Y4SbP2Bi (P4/mmm)

Y4SbP2Bi was built from Y4Sb3Bi (Pm-3m) by replacing 66.7% of the Sb by P in an ordered pattern.

Method
We optimised the atoms and lattice with plane-wave r2SCAN in VASP, keeping the symmetry. For comparison we relaxed it with PBEsol (GPAW) and the machine-learned potential PET-OMat-S.

Computing times, on virtual CPUs of a shared AMD EPYC server
Method | k-points | One run
r2SCAN (VASP) | 7×7×7 | not given
PBEsol (GPAW) | 7×7×7 | 2.4 min on 4 CPUs
LAK (VASP) | 7×7×7 | not given
HSE06 (VASP) | 6×6×6 | not given
PET-OMat-S | n/a | under 1 s on 1 CPU
One run is the wall time to compute the 8-atom cell from scratch, at fixed geometry with those k-points, plus any analysis of its bands, orbitals and charges, which differs between methods. HSE06 (VASP) takes its exact exchange from every second k-point along each axis.

The formation energy's elemental references include orthorhombic P. The density of states is a broadened average over interpolated bands, and can be 20% or more from the value at the Fermi level itself.

Structure
The crystal is tetragonal (P4/mmm). Its primitive cell in extended XYZ format, in Å:
8
Lattice="5.993 0 0 0 5.993 0 0 0 6.001" pbc="T T T"
Y 0 0 0
Y 0 2.997 3.001
Y 2.997 0 3.001
Y 2.997 2.997 0
P 2.997 0 0
P 0 2.997 0
Sb 0 0 3.001
Bi 2.997 2.997 3.001

Stability
At 0 K, PET-OMat-S finds no imaginary vibration in a supercell of 64 atoms. Its r2SCAN energy of mixing from Y4Sb3Bi and Y4P3Bi in the Pm-3m structure is +52 meV/atom.

Properties
Property | Method and value
Formation energy (eV/atom) | r2SCAN gives −1.445, PBEsol gives −1.261, PET-OMat-S gives −1.203
Volume per atom (Å³) | r2SCAN gives 26.94, PBEsol gives 25.80, PET-OMat-S gives 26.93
Bulk modulus (GPa) | PET-OMat-S gives 67
Density of states within 0.4 eV of E_F (states/eV per atom) | r2SCAN gives 0.09, PBEsol gives 0.14

It has no band gap in r2SCAN. It has none in HSE06 either.